Crystal record: CsPbInBr6 (P312)

This crystal was modelled from CsPbInCl6 (P312) by replacing Cl by Br.

Structure relaxed by PBEsol in the program GPAW. Also run on that structure: the hybrid HSE06 (VASP). Relaxed separately: the machine-learned potential SevenNet-l3i5 and r2SCAN (VASP).

Computing times, on virtual CPUs of a shared AMD EPYC server
Method | k-points | One run
PBEsol (GPAW) | 4×4×3 | 2.7 min on 2 CPUs
r2SCAN (VASP) | 4×4×3 | not given
DD-PBE0 (VASP) | 2×2×2 | not given
HSE06 (VASP) | 2×2×2 | not given
SevenNet-l3i5 | n/a | under 1 s on 1 CPU
One run is the wall time to compute the 9-atom cell from scratch, at fixed geometry with those k-points, plus any analysis of its bands, orbitals and charges, which differs between methods. One run of DD-PBE0 (VASP) leaves out the run for its permittivity.

Spin-orbit coupling is left out of the properties listed below, though the crystal holds Pb. The formation energy's elemental references include the Br2 molecule.

Band gap (eV): PBEsol gives 2.51, HSE06 gives 3.56, r2SCAN gives 3.03
Formation energy (eV/atom): PBEsol gives −1.235, SevenNet-l3i5 gives −1.211, r2SCAN gives −1.397
Volume per atom (Å³): PBEsol gives 41.44, SevenNet-l3i5 gives 44.81, r2SCAN gives 42.89
Bulk modulus (GPa): SevenNet-l3i5 gives 8
Harmonic-mean electron mass (m_e): PBEsol gives 0.945, r2SCAN gives 1.055

In PBEsol the gap is indirect; the valence edge is mainly Br p; the conduction edge is mainly Br p and In s. The hybrid DD-PBE0 in the program VASP disagrees on the band gap, giving 4.59 eV.

At 0 K, SevenNet-l3i5 finds no imaginary vibration in a supercell of 72 atoms.

data_CsPbInBr6
_symmetry_space_group_name_H-M 'P312'
_symmetry_Int_Tables_number 149
_cell_length_a 7.438
_cell_length_b 7.438
_cell_length_c 7.785
_cell_angle_alpha 90
_cell_angle_beta 90
_cell_angle_gamma 120
loop_
_atom_site_label
_atom_site_fract_x
_atom_site_fract_y
_atom_site_fract_z
Br1 0.6468 0.0326 0.2954
In1 0.6667 0.3333 0.5
Cs1 0 0 0
Pb1 0.3333 0.6667 0.5

Cs has 6 Br at 3.59 Å; In has 6 Br at 2.69 Å; Pb has 6 Br at 3.01 Å.